Relaxed structures: Pb2ZrTiO6

In Pb2ZrTiO6, one Zr atom in 4 was replaced by Lu or Hf. All runs used one cell of 40 atoms, in which the atoms and the lattice relaxed.

Pb2ZrTiO6 (P4mm), relaxed in PBE (VASP):
{"group": "P4mm", "cell": {"a": 5.672, "c": 4.434}, "sites": [["O", "1a", 0, 0, 0.1435], ["O", "1b", 0.5, 0.5, 0.101], ["O", "4d", 0.2421, 0.2421, 0.6353], ["Pb", "2c", 0, 0.5, 0.9845], ["Ti", "1a", 0, 0, 0.5382], ["Zr", "1b", 0.5, 0.5, 0.546]]}

Lu substituting for Zr in Pb2ZrTiO6 (P4mm), 1 in 4, relaxed in PBE (VASP):
{"group": "I4mm", "cell": {"a": 11.267, "c": 9.216}, "sites": [["Lu", "2a", 0, 0, 0.4858], ["O", "2a", 0, 0, 0.1917], ["O", "2a", 0, 0, 0.7152], ["O", "4b", 0, 0.5, 0.1939], ["O", "8c", 0.1297, 0.1297, 0.9345], ["O", "8c", 0.1324, 0.1324, 0.4213], ["O", "8c", 0.2448, 0.2448, 0.6724], ["O", "16e", 0.128, 0.3711, 0.93], ["Pb", "8d", 0, 0.2474, 0.2635], ["Pb", "8d", 0, 0.2484, 0.766], ["Ti", "8c", 0.2491, 0.2491, 0.4824], ["Zr", "2a", 0, 0, 0.9775], ["Zr", "4b", 0, 0.5, 0.4816]]}

Hf substituting for Zr in Pb2ZrTiO6 (P4mm), 1 in 4, relaxed in PBE (VASP):
{"group": "I4mm", "cell": {"a": 11.354, "c": 8.786}, "sites": [["Hf", "2a", 0, 0, 0.027], ["O", "2a", 0, 0, 0.2975], ["O", "2a", 0, 0, 0.802], ["O", "4b", 0, 0.5, 0.2996], ["O", "8c", 0.1282, 0.1282, 0.0663], ["O", "8c", 0.1289, 0.1289, 0.5667], ["O", "8c", 0.2498, 0.2498, 0.8201], ["O", "16e", 0.1289, 0.3707, 0.0672], ["Pb", "8d", 0, 0.2486, 0.7442], ["Pb", "8d", 0, 0.2506, 0.2435], ["Ti", "8c", 0.2496, 0.2496, 0.0196], ["Zr", "2a", 0, 0, 0.5231], ["Zr", "4b", 0, 0.5, 0.0247]]}
